Crystal record: Hf4NiAs (P4/mcc)

The starting structure is that of Hf4NiP (P4/mcc), with P replaced by As.

VASP relaxed the atoms and the lattice in PBE, with PBE PAW potentials (Ni_pv, As, Hf_pv), a 520 eV cutoff, Gaussian smearing of 0.1 eV and 4×4×5 k-points along the computed cell's own vectors. The spins are collinear and spin–orbit coupling is left out, so no moment has an orbital part. An atom's moment is the part within a sphere round it, so the atoms' moments needn't add up to the cell's.

Computing times, on virtual CPUs of a shared Intel Xeon server
Method | k-points | Work | Runs | Total CPU time
PBE (VASP) | 4×4×5 | 1 cell of 12 atoms, relaxed | 8 | 6.8 h
A total includes any relaxation, mostly from another method's geometry, and further runs for band edges, spin states, other properties or references, whose cells and meshes can differ.

The PBE formation energy is against the pure elements, each relaxed by the same method, and has no fitted corrections. In a test on known compounds, such values lay typically 0.05 eV per atom from measured enthalpies, and over 0.18 in one case of ten. It doesn't show whether the crystal is stable against other compounds.

The crystal is tetragonal, P4/mcc (No. 124), with a = 6.477 Å, c = 5.347 Å. These and the sites are of the conventional cell, and the computed one has 12 atoms.

Element | Site | Position | Spin moment in PBE (μB)
Ni | 2a | 0, 0, 1/4 | 0.00
As | 2c | 1/2, 1/2, 1/4 | 0.00
Hf | 8m | 0.1508, 0.3324, 0 | 0.00

Property | Method and value
Net spin moment of the 12-atom cell | PBE gives 0.00 μB
Formation energy | PBE gives −0.551 eV/atom
Volume | PBE gives 18.69 Å³ per atom

In PBE the state given has no atom with a moment of 0.1 μB or more, and no gap or one of under 0.1 eV. Its spins started with sizes of 1.5 μB on Ni. The crystal was first relaxed from a start with parallel spins, and two other patterns of signs were then tried at that geometry. Both ended with much the same moments as the first. An order that wasn't tried may lie lower. The relaxation kept the symmetry of the atoms and their starting spins. Any distortions of under 0.02 Å were then averaged out.